Relaxed structures: Ti6MoCu

Films of Ti6MoCu with (100) faces were cut to different thicknesses. Each has the bulk's composition, and bare surfaces. Indices refer to the conventional cell of the ordered crystal (I4/mmm). On the tetragonal axes of the simpler crystal in which Cu and Mo aren't told apart, (100) is of the type {110}. The in-plane lattice was held at the bulk's, and all atoms relaxed.

Ti6MoCu (I4/mmm), relaxed in PBEsol:
{"group": "I4/mmm", "cell": {"a": 4.277, "c": 13.622}, "sites": [["Cu", "2b", 0, 0, 0.5], ["Mo", "2a", 0, 0, 0], ["Ti", "4e", 0, 0, 0.2451], ["Ti", "8g", 0, 0.5, 0.115]]}

The (100) surface of Ti6MoCu (I4/mmm), 4.3 Å film, relaxed in r2SCAN:
16
Lattice="13.7643 0 0 0 4.321 0 0 0 15.1414" pbc="T T F"
Ti 1.526 0 6.577
Ti 5.318 0 6.614
Ti 8.447 0 6.614
Ti 12.239 0 6.577
Cu 0 2.161 6.554
Mo 6.882 2.161 6.59
Ti 3.46 2.161 6.712
Ti 10.304 2.161 6.712
Ti 3.422 0 8.43
Ti 10.342 0 8.43
Ti 1.564 2.161 8.527
Ti 12.2 2.161 8.527
Mo 0 0 8.552
Cu 6.882 0 8.588
Ti 5.357 2.161 8.564
Ti 8.408 2.161 8.564

The (100) surface of Ti6MoCu (I4/mmm), 4.3 Å film, relaxed in PBEsol:
16
Lattice="13.6219 0 0 0 4.2771 0 0 0 15.1414" pbc="T T F"
Cu 0 2.139 6.546
Ti 1.517 0 6.567
Ti 5.253 0 6.619
Ti 8.369 0 6.619
Ti 12.105 0 6.567
Mo 6.811 2.139 6.616
Ti 3.424 2.139 6.712
Ti 10.198 2.139 6.712
Ti 3.387 0 8.429
Ti 10.235 0 8.429
Mo 0 0 8.525
Ti 1.558 2.139 8.522
Ti 12.064 2.139 8.522
Cu 6.811 0 8.595
Ti 5.294 2.139 8.574
Ti 8.328 2.139 8.574

The (100) surface of Ti6MoCu (I4/mmm), 6.4 Å film, relaxed in r2SCAN:
24
Lattice="13.7643 0 0 0 4.321 0 0 0 17.2827" pbc="T T F"
Ti 5.392 0 6.534
Ti 8.372 0 6.534
Ti 1.518 0 6.585
Ti 12.246 0 6.585
Cu 0 2.161 6.631
Mo 6.882 2.161 6.564
Ti 3.503 2.161 6.653
Ti 10.261 2.161 6.653
Mo 0 0 8.641
Ti 3.418 0 8.641
Cu 6.882 0 8.641
Ti 10.346 0 8.641
Ti 1.663 2.161 8.641
Ti 5.301 2.161 8.641
Ti 8.463 2.161 8.641
Ti 12.101 2.161 8.641
Ti 3.503 2.161 10.629
Ti 10.261 2.161 10.629
Ti 1.518 0 10.697
Ti 5.392 0 10.748
Ti 8.372 0 10.748
Ti 12.246 0 10.697
Cu 0 2.161 10.652
Mo 6.882 2.161 10.718

The (100) surface of Ti6MoCu (I4/mmm), 6.4 Å film, relaxed in PBEsol:
24
Lattice="13.6219 0 0 0 4.2771 0 0 0 17.2827" pbc="T T F"
Ti 5.325 0 6.543
Ti 8.297 0 6.543
Ti 1.518 0 6.595
Ti 12.104 0 6.595
Cu 0 2.139 6.65
Mo 6.811 2.139 6.583
Ti 3.471 2.139 6.66
Ti 10.151 2.139 6.66
Mo 0 0 8.641
Ti 3.379 0 8.641
Cu 6.811 0 8.641
Ti 10.242 0 8.641
Ti 1.659 2.139 8.641
Ti 5.233 2.139 8.641
Ti 8.389 2.139 8.641
Ti 11.963 2.139 8.641
Cu 0 2.139 10.633
Ti 3.471 2.139 10.623
Ti 10.151 2.139 10.623
Ti 1.518 0 10.687
Ti 5.325 0 10.74
Ti 8.297 0 10.74
Ti 12.104 0 10.687
Mo 6.811 2.139 10.7

The (100) surface of Ti6MoCu (I4/mmm), 8.6 Å film, relaxed in r2SCAN:
32
Lattice="13.7643 0 0 0 4.321 0 0 0 19.4241" pbc="T T F"
Ti 1.467 0 6.547
Ti 5.436 0 6.546
Ti 8.329 0 6.546
Ti 12.297 0 6.547
Cu 0 2.161 6.607
Ti 3.521 2.161 6.568
Mo 6.882 2.161 6.625
Ti 10.243 2.161 6.568
Ti 3.423 0 8.384
Ti 10.342 0 8.384
Mo 0 0 8.573
Ti 1.717 2.161 8.565
Ti 12.047 2.161 8.565
Cu 6.882 0 8.724
Ti 5.227 2.161 8.656
Ti 8.537 2.161 8.656
Cu 0 2.161 10.7
Ti 1.655 0 10.768
Ti 12.109 0 10.768
Ti 5.165 0 10.859
Ti 8.599 0 10.859
Mo 6.882 2.161 10.851
Ti 3.46 2.161 11.04
Ti 10.305 2.161 11.04
Mo 0 0 12.8
Cu 6.882 0 12.817
Ti 3.361 0 12.856
Ti 10.404 0 12.856
Ti 1.447 2.161 12.878
Ti 5.415 2.161 12.877
Ti 8.349 2.161 12.877
Ti 12.318 2.161 12.878

The (100) surface of Ti6MoCu (I4/mmm), 8.6 Å film, relaxed in PBEsol:
32
Lattice="13.6219 0 0 0 4.2771 0 0 0 19.4241" pbc="T T F"
Ti 1.471 0 6.57
Ti 5.367 0 6.564
Ti 8.255 0 6.564
Ti 12.151 0 6.57
Cu 0 2.139 6.62
Ti 3.492 2.139 6.609
Mo 6.811 2.139 6.646
Ti 10.13 2.139 6.609
Ti 3.387 0 8.428
Ti 10.235 0 8.428
Mo 0 0 8.579
Ti 1.698 2.139 8.576
Ti 11.924 2.139 8.576
Cu 6.811 0 8.728
Ti 5.177 2.139 8.678
Ti 8.444 2.139 8.678
Ti 1.633 0 10.746
Ti 11.988 0 10.746
Cu 0 2.139 10.696
Ti 5.113 0 10.848
Ti 8.508 0 10.848
Mo 6.811 2.139 10.846
Ti 3.424 2.139 10.996
Ti 10.198 2.139 10.996
Mo 0 0 12.779
Ti 3.319 0 12.815
Cu 6.811 0 12.804
Ti 10.302 0 12.815
Ti 1.444 2.139 12.86
Ti 5.34 2.139 12.854
Ti 8.282 2.139 12.854
Ti 12.178 2.139 12.86

The (100) surface of Ti6MoCu (I4/mmm), 10.7 Å film, relaxed in r2SCAN:
40
Lattice="13.7643 0 0 0 4.321 0 0 0 21.5654" pbc="T T F"
Ti 5.406 0 6.509
Ti 8.358 0 6.509
Mo 6.882 2.161 6.53
Ti 1.483 0 6.57
Ti 12.281 0 6.57
Cu 0 2.161 6.574
Ti 3.508 2.161 6.619
Ti 10.256 2.161 6.619
Ti 3.405 0 8.506
Ti 10.359 0 8.506
Mo 0 0 8.613
Cu 6.882 0 8.628
Ti 1.633 2.161 8.594
Ti 5.303 2.161 8.61
Ti 8.461 2.161 8.61
Ti 12.131 2.161 8.594
Ti 1.639 0 10.783
Ti 5.301 0 10.783
Ti 8.464 0 10.783
Ti 12.125 0 10.783
Cu 0 2.161 10.783
Ti 3.49 2.161 10.783
Mo 6.882 2.161 10.783
Ti 10.275 2.161 10.783
Cu 6.882 0 12.937
Mo 0 0 12.953
Ti 1.633 2.161 12.972
Ti 5.303 2.161 12.956
Ti 8.461 2.161 12.956
Ti 12.131 2.161 12.972
Ti 3.405 0 13.059
Ti 10.359 0 13.059
Ti 3.508 2.161 14.947
Ti 10.256 2.161 14.947
Ti 1.483 0 14.996
Ti 12.281 0 14.996
Cu 0 2.161 14.991
Mo 6.882 2.161 15.036
Ti 5.406 0 15.057
Ti 8.358 0 15.057

The (100) surface of Ti6MoCu (I4/mmm), 10.7 Å film, relaxed in PBEsol:
40
Lattice="13.6219 0 0 0 4.2771 0 0 0 21.5654" pbc="T T F"
Ti 5.338 0 6.535
Ti 8.284 0 6.535
Ti 1.481 0 6.603
Ti 12.141 0 6.603
Cu 0 2.139 6.602
Mo 6.811 2.139 6.572
Ti 3.473 2.139 6.661
Ti 10.149 2.139 6.661
Ti 3.37 0 8.546
Ti 10.252 0 8.546
Mo 0 0 8.633
Cu 6.811 0 8.644
Ti 1.619 2.139 8.618
Ti 5.239 2.139 8.639
Ti 8.383 2.139 8.639
Ti 12.003 2.139 8.618
Ti 1.635 0 10.783
Ti 5.229 0 10.783
Ti 8.393 0 10.783
Ti 11.987 0 10.783
Cu 0 2.139 10.783
Ti 3.455 2.139 10.783
Mo 6.811 2.139 10.783
Ti 10.167 2.139 10.783
Mo 0 0 12.933
Cu 6.811 0 12.922
Ti 1.619 2.139 12.948
Ti 5.239 2.139 12.927
Ti 8.383 2.139 12.927
Ti 12.003 2.139 12.948
Ti 3.37 0 13.019
Ti 10.252 0 13.019
Ti 3.473 2.139 14.904
Ti 10.149 2.139 14.904
Ti 1.481 0 14.962
Ti 5.338 0 15.03
Ti 8.284 0 15.03
Ti 12.141 0 14.962
Cu 0 2.139 14.964
Mo 6.811 2.139 14.993
